Relaxed structures: InSbTe3

Biaxial strain was applied to a sheet of InSbTe3 in its plane. Positive strain is tensile. Only the atoms relaxed in the strained cells.

A sheet of InSbTe3, +0.8% biaxial strain in its plane, relaxed in PBEsol (GPAW):
5
Lattice="4.2612 0 0 -2.1306 3.6903 0 0 0 20.0878" pbc="T T F"
Te 2.131 1.23 6.539
Sb 0 2.46 8.21
Te 0 0 10.142
In 2.131 1.23 12.074
Te 0 2.46 13.535

A sheet of InSbTe3, +1.6% biaxial strain in its plane, relaxed in PBEsol (GPAW):
5
Lattice="4.295 0 0 -2.1475 3.7196 0 0 0 20.0878" pbc="T T F"
Te 2.147 1.24 6.571
Sb 0 2.48 8.224
Te 0 0 10.138
In 2.147 1.24 12.061
Te 0 2.48 13.505

A sheet of InSbTe3, +3.2% biaxial strain in its plane, relaxed in PBEsol (GPAW):
5
Lattice="4.3626 0 0 -2.1813 3.7781 0 0 0 20.0878" pbc="T T F"
Te 2.181 1.259 6.638
Sb 0 2.519 8.253
Te 0 0 10.131
In 2.181 1.259 12.034
Te 0 2.519 13.444
